Relaxed structures: Y3Sc2InP6

One point defect at a time was put into Y3Sc2InP6: Y vacancy (site 3 of 3); P-on-Y antisite (site 3 of 3). The perfect cell has 48 atoms. Its lattice was held, and the atoms relaxed.

Y3Sc2InP6 (P3m1), relaxed in r2SCAN+D3(BJ)-ATM:
{"group": "P3m1", "cell": {"a": 3.906, "c": 19.032}, "sites": [["In", "1b", "1/3", "2/3", 0.1645], ["P", "1a", 0, 0, 0.0819], ["P", "1a", 0, 0, 0.5756], ["P", "1b", "1/3", "2/3", 0.4204], ["P", "1b", "1/3", "2/3", 0.926], ["P", "1c", "2/3", "1/3", 0.2445], ["P", "1c", "2/3", "1/3", 0.7507], ["Sc", "1c", "2/3", "1/3", 0.0033], ["Sc", "1c", "2/3", "1/3", 0.4986], ["Y", "1a", 0, 0, 0.3333], ["Y", "1a", 0, 0, 0.8378], ["Y", "1b", "1/3", "2/3", 0.6634]]}

A neutral Y vacancy (site 3 of 3) in Y3Sc2InP6 (P3m1), 48-atom cell, relaxed in r2SCAN:
{"group": "P3m1", "cell": {"a": 7.844, "c": 19.108}, "sites": [["In", "1c", "2/3", "1/3", 0.837], ["In", "3d", 0.1646, 0.3292, 0.8316], ["P", "1a", 0, 0, 0.4242], ["P", "1a", 0, 0, 0.9198], ["P", "1b", "1/3", "2/3", 0.2493], ["P", "1b", "1/3", "2/3", 0.7543], ["P", "1c", "2/3", "1/3", 0.0741], ["P", "1c", "2/3", "1/3", 0.5788], ["P", "3d", 0.0057, 0.5028, 0.9196], ["P", "3d", 0.1663, 0.3326, 0.0746], ["P", "3d", 0.1675, 0.335, 0.5782], ["P", "3d", 0.3333, 0.1666, 0.2493], ["P", "3d", 0.3414, 0.1707, 0.7582], ["P", "3d", 0.5005, 0.001, 0.4239], ["Sc", "1b", "1/3", "2/3", 0.502], ["Sc", "1b", "1/3", "2/3", 0.9985], ["Sc", "3d", 0.3277, 0.1639, 0.5037], ["Sc", "3d", 0.3342, 0.1671, 0.9959], ["Y", "1a", 0, 0, 0.1625], ["Y", "1c", "2/3", "1/3", 0.338], ["Y", "3d", 0.0025, 0.5013, 0.6641], ["Y", "3d", 0.1669, 0.3338, 0.3374], ["Y", "3d", 0.5001, 0.0003, 0.1625]]}

A neutral Y vacancy (site 3 of 3) in Y3Sc2InP6 (P3m1), 48-atom cell, relaxed in PBEsol:
{"group": "P3m1", "cell": {"a": 7.743, "c": 18.9}, "sites": [["In", "1c", "2/3", "1/3", 0.8399], ["In", "3d", 0.1649, 0.3298, 0.8315], ["P", "1a", 0, 0, 0.4241], ["P", "1a", 0, 0, 0.9203], ["P", "1b", "1/3", "2/3", 0.2495], ["P", "1b", "1/3", "2/3", 0.7529], ["P", "1c", "2/3", "1/3", 0.0742], ["P", "1c", "2/3", "1/3", 0.5775], ["P", "3d", 0.0085, 0.5042, 0.9201], ["P", "3d", 0.1656, 0.3312, 0.578], ["P", "3d", 0.1659, 0.3318, 0.0749], ["P", "3d", 0.3335, 0.1668, 0.2496], ["P", "3d", 0.3444, 0.1722, 0.7574], ["P", "3d", 0.5001, 0.0003, 0.4242], ["Sc", "1b", "1/3", "2/3", 0.0009], ["Sc", "1b", "1/3", "2/3", 0.5016], ["Sc", "3d", 0.3286, 0.1643, 0.5023], ["Sc", "3d", 0.3344, 0.1672, 0.9969], ["Y", "1a", 0, 0, 0.1633], ["Y", "1c", "2/3", "1/3", 0.338], ["Y", "3d", 0.0024, 0.5012, 0.6626], ["Y", "3d", 0.1669, 0.3338, 0.3371], ["Y", "3d", 0.5002, 0.0004, 0.1631]]}

A neutral Y vacancy (site 3 of 3) in Y3Sc2InP6 (P3m1), 48-atom cell, relaxed in r2SCAN+D3(BJ)-ATM:
{"group": "P3m1", "cell": {"a": 7.813, "c": 19.032}, "sites": [["In", "1c", "2/3", "1/3", 0.8363], ["In", "3d", 0.1646, 0.3293, 0.8318], ["P", "1a", 0, 0, 0.4243], ["P", "1a", 0, 0, 0.9198], ["P", "1b", "1/3", "2/3", 0.2493], ["P", "1b", "1/3", "2/3", 0.7545], ["P", "1c", "2/3", "1/3", 0.074], ["P", "1c", "2/3", "1/3", 0.5789], ["P", "3d", 0.0053, 0.5027, 0.9193], ["P", "3d", 0.1663, 0.3326, 0.0744], ["P", "3d", 0.167, 0.334, 0.5786], ["P", "3d", 0.3333, 0.1667, 0.2493], ["P", "3d", 0.3396, 0.1698, 0.7577], ["P", "3d", 0.5004, 0.0008, 0.4241], ["Sc", "1b", "1/3", "2/3", 0.5023], ["Sc", "1b", "1/3", "2/3", 0.9982], ["Sc", "3d", 0.3278, 0.1639, 0.5037], ["Sc", "3d", 0.3343, 0.1672, 0.9958], ["Y", "1a", 0, 0, 0.1624], ["Y", "1c", "2/3", "1/3", 0.3381], ["Y", "3d", 0.0024, 0.5012, 0.6643], ["Y", "3d", 0.1669, 0.3338, 0.3374], ["Y", "3d", 0.5001, 0.0002, 0.1624]]}

A neutral P-on-Y antisite (site 3 of 3) in Y3Sc2InP6 (P3m1), 48-atom cell, relaxed in r2SCAN:
{"group": "P3m1", "cell": {"a": 7.844, "c": 19.108}, "sites": [["In", "1c", "2/3", "1/3", 0.8449], ["In", "3d", 0.1674, 0.3349, 0.8347], ["P", "1a", 0, 0, 0.4239], ["P", "1a", 0, 0, 0.6926], ["P", "1a", 0, 0, 0.9188], ["P", "1b", "1/3", "2/3", 0.2491], ["P", "1b", "1/3", "2/3", 0.7549], ["P", "1c", "2/3", "1/3", 0.0741], ["P", "1c", "2/3", "1/3", 0.5794], ["P", "3d", 0.1651, 0.3302, 0.5791], ["P", "3d", 0.1672, 0.3343, 0.0735], ["P", "3d", 0.3003, 0.1502, 0.7485], ["P", "3d", 0.333, 0.1665, 0.2489], ["P", "3d", 0.5001, 0.0003, 0.9166], ["P", "3d", 0.5002, 0.0003, 0.424], ["Sc", "1b", "1/3", "2/3", 0.5022], ["Sc", "1b", "1/3", "2/3", 0.9978], ["Sc", "3d", 0.3297, 0.1649, 0.502], ["Sc", "3d", 0.3319, 0.1659, 0.9974], ["Y", "1a", 0, 0, 0.1629], ["Y", "1c", "2/3", "1/3", 0.3375], ["Y", "3d", 0.0034, 0.5017, 0.6627], ["Y", "3d", 0.1669, 0.3338, 0.337], ["Y", "3d", 0.5003, 0.0005, 0.1627]]}

A neutral P-on-Y antisite (site 3 of 3) in Y3Sc2InP6 (P3m1), 48-atom cell, relaxed in PBEsol:
{"group": "P3m1", "cell": {"a": 7.743, "c": 18.9}, "sites": [["In", "1c", "2/3", "1/3", 0.8394], ["In", "3d", 0.1667, 0.3335, 0.8346], ["P", "1a", 0, 0, 0.4244], ["P", "1a", 0, 0, 0.6853], ["P", "1a", 0, 0, 0.9197], ["P", "1b", "1/3", "2/3", 0.2497], ["P", "1b", "1/3", "2/3", 0.7539], ["P", "1c", "2/3", "1/3", 0.0744], ["P", "1c", "2/3", "1/3", 0.5788], ["P", "3d", 0.0015, 0.5008, 0.4254], ["P", "3d", 0.1604, 0.3208, 0.5813], ["P", "3d", 0.1672, 0.3344, 0.0736], ["P", "3d", 0.3, 0.15, 0.7471], ["P", "3d", 0.3334, 0.1667, 0.2496], ["P", "3d", 0.5009, 0.0018, 0.9165], ["Sc", "1b", "1/3", "2/3", 0.5035], ["Sc", "1b", "1/3", "2/3", 0.9974], ["Sc", "3d", 0.3312, 0.1656, 0.5015], ["Sc", "3d", 0.3332, 0.1666, 0.9979], ["Y", "1a", 0, 0, 0.163], ["Y", "1c", "2/3", "1/3", 0.3377], ["Y", "3d", 0.0018, 0.5009, 0.6634], ["Y", "3d", 0.1668, 0.3335, 0.337], ["Y", "3d", 0.5001, 0.0001, 0.163]]}

A neutral P-on-Y antisite (site 3 of 3) in Y3Sc2InP6 (P3m1), 48-atom cell, relaxed in r2SCAN+D3(BJ)-ATM:
{"group": "P3m1", "cell": {"a": 7.813, "c": 19.032}, "sites": [["In", "1c", "2/3", "1/3", 0.8432], ["In", "3d", 0.1672, 0.3345, 0.8347], ["P", "1a", 0, 0, 0.4241], ["P", "1a", 0, 0, 0.6909], ["P", "1a", 0, 0, 0.9187], ["P", "1b", "1/3", "2/3", 0.2492], ["P", "1b", "1/3", "2/3", 0.755], ["P", "1c", "2/3", "1/3", 0.0739], ["P", "1c", "2/3", "1/3", 0.5795], ["P", "3d", 0, 0.5, 0.4244], ["P", "3d", 0.1641, 0.3282, 0.5799], ["P", "3d", 0.1672, 0.3344, 0.0733], ["P", "3d", 0.3007, 0.1504, 0.7485], ["P", "3d", 0.333, 0.1665, 0.249], ["P", "3d", 0.5005, 0.001, 0.9163], ["Sc", "1b", "1/3", "2/3", 0.5028], ["Sc", "1b", "1/3", "2/3", 0.9972], ["Sc", "3d", 0.33, 0.165, 0.5022], ["Sc", "3d", 0.3322, 0.1661, 0.9972], ["Y", "1a", 0, 0, 0.1628], ["Y", "1c", "2/3", "1/3", 0.3376], ["Y", "3d", 0.003, 0.5015, 0.6632], ["Y", "3d", 0.1669, 0.3338, 0.3371], ["Y", "3d", 0.5002, 0.0004, 0.1626]]}
